Relaxed structures: PdSn4

Biaxial strain was applied to PdSn4 in the (001) plane. Positive strain is tensile. The atoms and the rest of the lattice relaxed, so that the only stress is the imposed one.

PdSn4 (Ccce), +1% biaxial strain in the (001) plane, relaxed in r2SCAN (VASP):
{"group": "Ccce", "origin": 2, "cell": {"a": 6.548, "b": 11.784, "c": 6.298}, "sites": [["Pd", "4a", 0, 0.25, 0.25], ["Sn", "16i", 0.1762, 0.1222, 0.5802]]}

PdSn4 (Ccce), +1% biaxial strain in the (001) plane, relaxed in PBEsol (GPAW):
{"group": "Ccce", "origin": 2, "cell": {"a": 6.49, "b": 11.608, "c": 6.291}, "sites": [["Pd", "4a", 0, 0.25, 0.25], ["Sn", "16i", 0.1721, 0.1231, 0.5808]]}

PdSn4 (Ccce), +2% biaxial strain in the (001) plane, relaxed in r2SCAN (VASP):
{"group": "Ccce", "origin": 2, "cell": {"a": 6.612, "b": 11.9, "c": 6.223}, "sites": [["Pd", "4a", 0, 0.25, 0.25], ["Sn", "16i", 0.1782, 0.1216, 0.5795]]}

PdSn4 (Ccce), +2% biaxial strain in the (001) plane, relaxed in PBEsol (GPAW):
{"group": "Ccce", "origin": 2, "cell": {"a": 6.554, "b": 11.723, "c": 6.188}, "sites": [["Pd", "4a", 0, 0.25, 0.25], ["Sn", "16i", 0.1746, 0.122, 0.5802]]}

PdSn4 (Ccce), +3% biaxial strain in the (001) plane, relaxed in r2SCAN (VASP):
{"group": "Ccce", "origin": 2, "cell": {"a": 6.677, "b": 12.017, "c": 6.176}, "sites": [["Pd", "4a", 0, 0.25, 0.25], ["Sn", "16i", 0.1799, 0.1213, 0.5779]]}

PdSn4 (Ccce), +3% biaxial strain in the (001) plane, relaxed in PBEsol (GPAW):
{"group": "Ccce", "origin": 2, "cell": {"a": 6.618, "b": 11.837, "c": 6.133}, "sites": [["Pd", "4a", 0, 0.25, 0.25], ["Sn", "16i", 0.1759, 0.1218, 0.5798]]}

PdSn4 (Ccce), +3% biaxial strain in the (001) plane, other dimensions held, relaxed in r2SCAN (VASP):
{"group": "Ccce", "origin": 2, "cell": {"a": 6.677, "b": 12.017, "c": 6.398}, "sites": [["Pd", "4a", 0, 0.25, 0.25], ["Sn", "16i", 0.1793, 0.1239, 0.5789]]}

PdSn4 (Ccce), +3% biaxial strain in the (001) plane, other dimensions held, relaxed in PBEsol (GPAW):
{"group": "Ccce", "origin": 2, "cell": {"a": 6.618, "b": 11.837, "c": 6.35}, "sites": [["Pd", "4a", 0, 0.25, 0.25], ["Sn", "16i", 0.1749, 0.1245, 0.5802]]}
